Crystal record: TiGa2Al (I4/mmm)

TiGa2Al was modelled from TaGa2Al (I4/mmm) by replacing Ta by Ti.

We optimised the atoms and lattice with plane-wave r2SCAN in our DFT code, keeping the symmetry. For comparison we relaxed it with the hybrid HSE06 (our DFT code).

Computing times, on virtual CPUs of a shared Intel Xeon server
Method | k-points | One run
r2SCAN (our DFT code) | 11×11×11 | 56 s on 1 CPU
TM (VASP) | 11×11×11 | not given
r2SCAN+SOC (our DFT code) | 11×11×11 | 58 s on 1 CPU
HSE06 (our DFT code) | 9×9×9 | 30 s on 4 CPUs
PBEsol+DMFT (w2dynamics) | 16×16×16 | not given
One run is the wall time to compute the 4-atom cell from scratch, at fixed geometry with those k-points, plus any analysis of its bands, orbitals and charges, which differs between methods. DMFT's k-points and times are for primitive cells, which can have fewer atoms, and one run covers its bands and all the iterations of its loop.

The plasma energy is the unscreened one, from the bands' slopes on the Fermi surface, which was sampled on a fine grid of its own, and not on the k-mesh. It is not the plasmon's energy, which is shifted by transitions between bands. Among metals that have been measured, Drude fits to optical data mostly come within 10% of such values for simple and noble metals. They are up to about 40% lower for transition metals and their compounds, and lower still for strongly correlated ones. The mean over directions is a root mean square. The resistivity is only the part that phonons cause in a perfect, ordered crystal, by the Boltzmann equation with harmonic phonons and no thermal expansion. In tests, half of 74 compounds measured 1.1 to 2 times r2SCAN's value, or 1.2 to 2.1 times PBEsol's, in part from their defects. A quarter measured more, carbides often several times as much, and a few about a third less than was computed. The mean over directions is the inverse of the mean conductivity, and is near a polycrystal's value. HSE06 tends to make a metal's bands too wide and its moments too large, so a GGA is often nearer to measurement.

Property | Method and value
Formation energy (eV/atom) | r2SCAN gives −0.393, HSE06 gives −0.406
Volume per atom (Å³) | r2SCAN gives 15.32, HSE06 gives 15.41
Resistivity from phonons at 300 K (mean over directions), in μΩ cm | r2SCAN gives 11.9
Drude plasma energy (mean over directions), in eV | r2SCAN gives 4.58

It has no band gap in r2SCAN, and the states at the Fermi level are mainly Ti d. It has none in HSE06 either. Dynamical mean-field theory (PBEsol+DMFT in w2dynamics; U = 3.7 eV and J = 0.57 eV on Ti d) describes the paramagnet at 600 K. Such results depend on U and J. The paramagnet is a Fermi liquid. It has a mass enhancement of 1.1 and no large unscreened d moment.

At 0 K, r2SCAN finds no imaginary vibration in a supercell of 256 atoms.

data_TiGa2Al
_symmetry_space_group_name_H-M 'I4/mmm'
_symmetry_Int_Tables_number 139
_cell_length_a 3.794
_cell_length_b 3.794
_cell_length_c 8.518
_cell_angle_alpha 90
_cell_angle_beta 90
_cell_angle_gamma 90
loop_
_atom_site_label
_atom_site_fract_x
_atom_site_fract_y
_atom_site_fract_z
Al1 0 0 0.5
Ga1 0 0.5 0.25
Ti1 0 0 0